Relaxed structures: Sc6InN7

One point defect at a time was put into Sc6InN7: N vacancy (next to 1 In and 5 Sc); Sc vacancy. The perfect cell has 28 atoms. Its lattice was held, and the atoms relaxed.

Sc6InN7 (R-3), relaxed in r2SCAN (VASP):
{"group": "R-3", "cell": {"a": 8.479, "c": 7.854}, "sites": [["In", "3b", 0, 0, 0.5], ["N", "3a", 0, 0, 0], ["N", "18f", 0.047, 0.2435, 0.6715], ["Sc", "18f", 0.0474, 0.2378, 0.1662]]}

A neutral N vacancy (next to 1 In and 5 Sc) in Sc6InN7 (R-3), 28-atom cell, relaxed in r2SCAN (VASP):
27
Lattice="0 4.8952 5.2362 4.2394 2.4476 -5.2362 -4.2394 2.4476 -5.2362" pbc="T T T"
In 0.115 4.774 -6.416
N 4.206 2.458 -5.241
N -1.881 4.546 -5.198
N 0.638 6.706 -5.203
Sc 2.497 2.037 -3.85
Sc -0.701 3.17 -3.897
Sc -3.68 4.2 -3.927
Sc 1.853 5.356 -3.879
Sc -1.229 6.272 -3.943
Sc 1.202 8.405 -3.929
N -2.36 2.804 -2.665
N 2.991 3.864 -2.666
N -0.643 7.997 -2.667
N 0.624 1.804 -2.614
N 0.007 4.906 -2.643
N -3.026 5.917 -2.59
N 2.359 7.01 -2.58
Sc -1.116 1.423 -1.382
Sc 0.556 6.57 -1.376
Sc 1.241 3.501 -1.336
Sc -1.846 4.545 -1.31
Sc 3.636 5.598 -1.287
Sc -2.423 7.681 -1.297
N -0.66 3.099 -0.038
N 1.843 5.277 -0.038
N -1.217 6.35 -0.04
In 0.019 4.902 1.284

A neutral N vacancy (next to 1 In and 5 Sc) in Sc6InN7 (R-3), 28-atom cell, relaxed in PBEsol (VASP):
27
Lattice="0 4.8591 5.1985 4.2081 2.4296 -5.1985 -4.2081 2.4296 -5.1985" pbc="T T T"
In 0.118 4.734 -6.367
N 4.175 2.44 -5.204
N -1.873 4.513 -5.155
N 0.637 6.662 -5.162
Sc -0.694 3.148 -3.872
Sc -3.652 4.168 -3.9
Sc 1.84 5.317 -3.851
Sc -1.22 6.225 -3.914
Sc 1.193 8.343 -3.9
Sc 2.479 2.023 -3.823
N -2.334 2.784 -2.652
N -0.642 7.934 -2.653
N 0.621 1.797 -2.592
N 2.966 3.837 -2.65
N 0.008 4.872 -2.623
N -3.001 5.868 -2.566
N 2.333 6.957 -2.557
Sc -1.107 1.413 -1.373
Sc 0.552 6.52 -1.366
Sc 1.232 3.475 -1.326
Sc -1.832 4.511 -1.301
Sc 3.61 5.556 -1.276
Sc -2.405 7.624 -1.288
N -0.659 3.069 -0.042
N 1.835 5.24 -0.041
N -1.212 6.31 -0.045
In 0.017 4.865 1.276

A neutral Sc vacancy in Sc6InN7 (R-3), 28-atom cell, spin-polarized, relaxed in r2SCAN (VASP):
27
Lattice="0 4.8952 5.2362 4.2394 2.4476 -5.2362 -4.2394 2.4476 -5.2362" pbc="T T T"
In -0.065 4.857 -6.554
N 1.221 3.471 -5.218
N 0.653 6.689 -5.217
N -1.839 4.682 -5.122
Sc -0.647 3.184 -3.983
Sc -3.62 4.143 -3.989
Sc 1.228 8.419 -3.978
Sc 2.383 2.073 -3.87
Sc 1.815 5.247 -3.937
Sc -1.23 6.338 -3.852
N 0.536 1.896 -2.668
N -2.375 2.786 -2.678
N -0.509 8.024 -2.719
N 2.973 3.881 -2.645
N 0.005 4.929 -2.612
N -3.046 5.767 -2.638
N 2.412 6.983 -2.58
Sc -1.168 1.389 -1.329
Sc 1.212 3.467 -1.306
Sc -1.825 4.562 -1.323
Sc 3.677 5.61 -1.305
Sc 0.585 6.673 -1.327
N -0.631 3.09 -0.05
N 1.849 5.247 -0.012
N -1.137 6.248 0.023
N 4.12 7.304 0.08
In 0.087 4.862 1.425

A neutral Sc vacancy in Sc6InN7 (R-3), 28-atom cell, spin-polarized, relaxed in PBEsol (VASP) (doubtful):
27
Lattice="0 4.8591 5.1985 4.2081 2.4296 -5.1985 -4.2081 2.4296 -5.1985" pbc="T T T"
In -0.057 4.824 -6.509
N 1.207 3.439 -5.173
N 0.651 6.643 -5.171
N -1.829 4.652 -5.077
Sc -0.646 3.146 -3.967
Sc -3.602 4.118 -3.958
Sc 1.24 8.36 -3.966
Sc 1.801 5.208 -3.909
Sc 2.378 2.055 -3.833
Sc -1.227 6.294 -3.827
N -2.351 2.759 -2.67
N -0.507 7.966 -2.713
N 0.55 1.895 -2.627
N 2.948 3.86 -2.632
N 0.002 4.892 -2.586
N -3.021 5.718 -2.622
N 2.373 6.922 -2.543
Sc -1.149 1.366 -1.315
Sc 1.2 3.443 -1.293
Sc -1.805 4.543 -1.306
Sc 3.648 5.575 -1.302
Sc 0.561 6.62 -1.305
N -0.637 3.042 -0.054
N 1.867 5.209 -0.018
N -1.124 6.193 0.029
N 4.079 7.254 0.073
In 0.065 4.853 1.39
